Computed properties of HfTiTa2N4 (P2/m)

This crystal was modelled from HfTiV2N4 (P2/m; itself made from TiN by substitution) by replacing V by Ta.

How was it computed?
We optimised the atoms and lattice with plane-wave PBEsol in VASP, keeping the symmetry. For comparison we relaxed it with the machine-learned potential SevenNet-l3i5.

Computing times, on virtual CPUs of a shared server
Method | k-points | One run
PBEsol (VASP) | 7×12×7 | 3.7 min on 2 CPUs
SCAN (VASP) | 7×12×7 | 7.2 min on 4 CPUs
SevenNet-l3i5 | n/a | 2.2 s on 1 CPU
One run is the wall time to compute the 8-atom cell from scratch, at fixed geometry with those k-points, plus any analysis of its bands, orbitals and charges, which differs between methods.

A machine-learned potential finds that this structure, once disturbed, distorts and gains at least 10 meV per atom. The density of states is a broadened average over interpolated bands, and can be 20% or more from the value at the Fermi level itself.

Where are the atoms?
The crystal is monoclinic (P2/m). Its primitive cell in fractional coordinates:
a, b, c = 5.374, 3.084, 5.338 Å; α, β, γ = 90°, 109.44°, 90°
N 0.7453 0 0.2431
N 0.2547 0 0.7569
N 0.2516 0.5 0.2451
N 0.7484 0.5 0.7549
Ti 0.5 0.5 0
Ta 0 0 0
Ta 0 0.5 0.5
Hf 0.5 0 0.5

What does the calculation predict?
Formation energy (eV/atom): PBEsol gives −1.543, SevenNet-l3i5 gives −1.369
Volume per atom (Å³): PBEsol gives 10.43, SevenNet-l3i5 gives 10.76
Bulk modulus (GPa): SevenNet-l3i5 gives 292
Density of states at E_F (states/eV per atom): PBEsol gives 0.38

It has no band gap in PBEsol, and the states at the Fermi level are mainly Ta d and Ti d.

What is known of its stability?
At 0 K, SevenNet-l3i5 finds it unstable, with imaginary vibration at the zone centre (down to 87i cm⁻¹).